Relaxed structures: La2Ag3Zn4In

One point defect at a time was put into La2Ag3Zn4In: La-on-Ag antisite (4-fold site); In-on-Ag antisite (5-fold site). The perfect cell has 30 atoms. Its lattice was held, and the atoms relaxed.

La2Ag3Zn4In (P-4m2), relaxed in r2SCAN+SOC:
{"group": "P-4m2", "cell": {"a": 4.392, "c": 11.096}, "sites": [["Ag", "1a", 0, 0, 0], ["Ag", "2g", 0, 0.5, 0.3719], ["In", "1b", 0.5, 0.5, 0], ["La", "2g", 0, 0.5, 0.7433], ["Zn", "1c", 0.5, 0.5, 0.5], ["Zn", "1d", 0, 0, 0.5], ["Zn", "2g", 0, 0.5, 0.1414]]}

A neutral La-on-Ag antisite (4-fold site) in La2Ag3Zn4In (P-4m2), 30-atom cell, relaxed in r2SCAN:
{"group": "C222", "cell": {"a": 6.211, "b": 18.634, "c": 11.103}, "sites": [["Ag", "4g", 0, 0.3334, 0], ["Ag", "4k", 0.25, 0.25, 0.3673], ["Ag", "8l", 0.249, 0.4141, 0.6183], ["In", "2b", 0, 0.5, 0], ["In", "4g", 0, 0.1709, 0], ["La", "2a", 0, 0, 0], ["La", "4k", 0.25, 0.25, 0.7432], ["La", "8l", 0.2467, 0.0846, 0.2713], ["Zn", "2c", 0, 0.5, 0.5], ["Zn", "2d", 0, 0, 0.5], ["Zn", "4h", 0, 0.1728, 0.5], ["Zn", "4h", 0, 0.3277, 0.5], ["Zn", "4k", 0.25, 0.25, 0.1418], ["Zn", "8l", 0.2229, 0.4084, 0.844]]}

A neutral La-on-Ag antisite (4-fold site) in La2Ag3Zn4In (P-4m2), 30-atom cell, relaxed in PBEsol:
{"group": "C222", "cell": {"a": 6.107, "b": 18.321, "c": 11.121}, "sites": [["Ag", "4g", 0, 0.333, 0], ["Ag", "4k", 0.25, 0.25, 0.3689], ["Ag", "8l", 0.2493, 0.4151, 0.622], ["In", "2b", 0, 0.5, 0], ["In", "4g", 0, 0.1722, 0], ["La", "2a", 0, 0, 0], ["La", "4k", 0.25, 0.25, 0.7395], ["La", "8l", 0.2468, 0.0838, 0.2701], ["Zn", "2c", 0, 0.5, 0.5], ["Zn", "2d", 0, 0, 0.5], ["Zn", "4h", 0, 0.1705, 0.5], ["Zn", "4h", 0, 0.3299, 0.5], ["Zn", "4k", 0.25, 0.25, 0.1455], ["Zn", "8l", 0.2242, 0.4077, 0.8449]]}

A neutral La-on-Ag antisite (4-fold site) in La2Ag3Zn4In (P-4m2), 30-atom cell, relaxed in r2SCAN+SOC:
{"group": "C222", "cell": {"a": 6.211, "b": 18.632, "c": 11.096}, "sites": [["Ag", "4g", 0, 0.3335, 0], ["Ag", "4k", 0.25, 0.25, 0.3673], ["Ag", "8l", 0.2491, 0.4141, 0.6183], ["In", "2b", 0, 0.5, 0], ["In", "4g", 0, 0.1709, 0], ["La", "2a", 0, 0, 0], ["La", "4k", 0.25, 0.25, 0.7432], ["La", "8l", 0.2467, 0.0846, 0.2714], ["Zn", "2c", 0, 0.5, 0.5], ["Zn", "2d", 0, 0, 0.5], ["Zn", "4h", 0, 0.1728, 0.5], ["Zn", "4h", 0, 0.3278, 0.5], ["Zn", "4k", 0.25, 0.25, 0.1417], ["Zn", "8l", 0.2229, 0.4084, 0.844]]}

A neutral In-on-Ag antisite (5-fold site) in La2Ag3Zn4In (P-4m2), 30-atom cell, relaxed in r2SCAN:
30
Lattice="4.392 4.392 0 8.7839 -4.392 0 0 0 -11.1033" pbc="T T T"
Ag 8.757 -4.365 -11.102
Ag 4.392 0 -11.087
Ag 8.811 -0.027 -11.102
In 6.588 2.196 -11.094
Zn 2.176 0.015 -9.562
Zn 6.608 -0.015 -9.562
Zn 10.98 0 -9.494
La 4.389 2.204 -8.303
La 8.787 2.188 -8.303
La 8.784 -2.196 -8.165
Ag 2.218 -0.023 -7.009
Ag 6.566 0.023 -7.009
Ag 10.98 0 -6.935
Zn 6.409 -2.155 -5.582
Zn 4.392 0 -5.568
Zn 8.745 0.18 -5.577
Zn 2.375 2.155 -5.582
Zn 6.588 2.196 -5.564
Zn 4.431 4.212 -5.577
In 8.784 -2.196 -4.249
Ag 4.329 -2.125 -4.043
Ag 4.455 2.125 -4.043
La 10.98 0 -2.904
La 2.2 -0.019 -2.802
La 6.584 0.019 -2.802
Zn 8.784 -2.196 -1.604
Zn 4.376 2.209 -1.511
Zn 8.8 2.183 -1.511
In 6.625 -2.224 -0.002
In 10.943 -2.168 -0.002

A neutral In-on-Ag antisite (5-fold site) in La2Ag3Zn4In (P-4m2), 30-atom cell, relaxed in PBEsol:
30
Lattice="4.3183 4.3183 0 8.6366 -4.3183 0 0 0 -11.1211" pbc="T T T"
Ag 4.318 0 -11.107
In 6.477 2.159 -11.112
Zn 2.136 0.019 -9.574
Zn 6.501 -0.019 -9.574
Zn 10.796 0 -9.481
La 4.318 2.163 -8.317
La 8.637 2.155 -8.317
La 8.637 -2.159 -8.157
Ag 2.184 -0.027 -7.049
Ag 6.452 0.027 -7.049
Ag 10.796 0 -6.942
Zn 6.295 -2.105 -5.59
Zn 4.318 0 -5.578
Zn 8.584 0.185 -5.585
Zn 2.341 2.105 -5.59
Zn 6.477 2.159 -5.573
Zn 4.371 4.133 -5.585
In 8.637 -2.159 -4.254
Ag 4.252 -2.085 -4.026
Ag 4.385 2.085 -4.026
La 10.796 0 -2.932
La 2.165 -0.019 -2.802
La 6.472 0.019 -2.802
Zn 8.637 -2.159 -1.63
Zn 8.657 2.142 -1.52
Zn 4.297 2.176 -1.52
Ag 8.606 -4.29 0
In 6.52 -2.196 -0.001
In 10.753 -2.122 -0.001
Ag 8.667 -0.028 0

A neutral In-on-Ag antisite (5-fold site) in La2Ag3Zn4In (P-4m2), 30-atom cell, relaxed in r2SCAN+SOC:
30
Lattice="4.3916 4.3916 0 8.7831 -4.3916 0 0 0 -11.096" pbc="T T T"
Ag 4.392 0 -11.078
In 6.587 2.196 -11.088
Zn 2.175 0.013 -9.555
Zn 6.608 -0.013 -9.555
Zn 10.979 0 -9.491
La 4.388 2.203 -8.295
La 8.786 2.189 -8.295
La 8.783 -2.196 -8.163
Ag 2.215 -0.023 -7.002
Ag 6.568 0.023 -7.002
Ag 10.979 0 -6.934
Zn 6.413 -2.157 -5.579
Zn 4.392 0 -5.566
Zn 8.748 0.176 -5.572
Zn 2.37 2.157 -5.579
Zn 6.587 2.196 -5.559
Zn 4.427 4.215 -5.572
In 8.783 -2.196 -4.242
Ag 4.331 -2.126 -4.044
Ag 4.452 2.126 -4.044
La 10.979 0 -2.899
La 2.199 -0.021 -2.802
La 6.584 0.021 -2.802
Zn 8.783 -2.196 -1.599
Zn 4.375 2.207 -1.512
Zn 8.8 2.185 -1.512
Ag 8.757 -4.367 0
In 6.622 -2.222 -0.002
In 10.944 -2.17 -0.002
Ag 8.809 -0.025 0
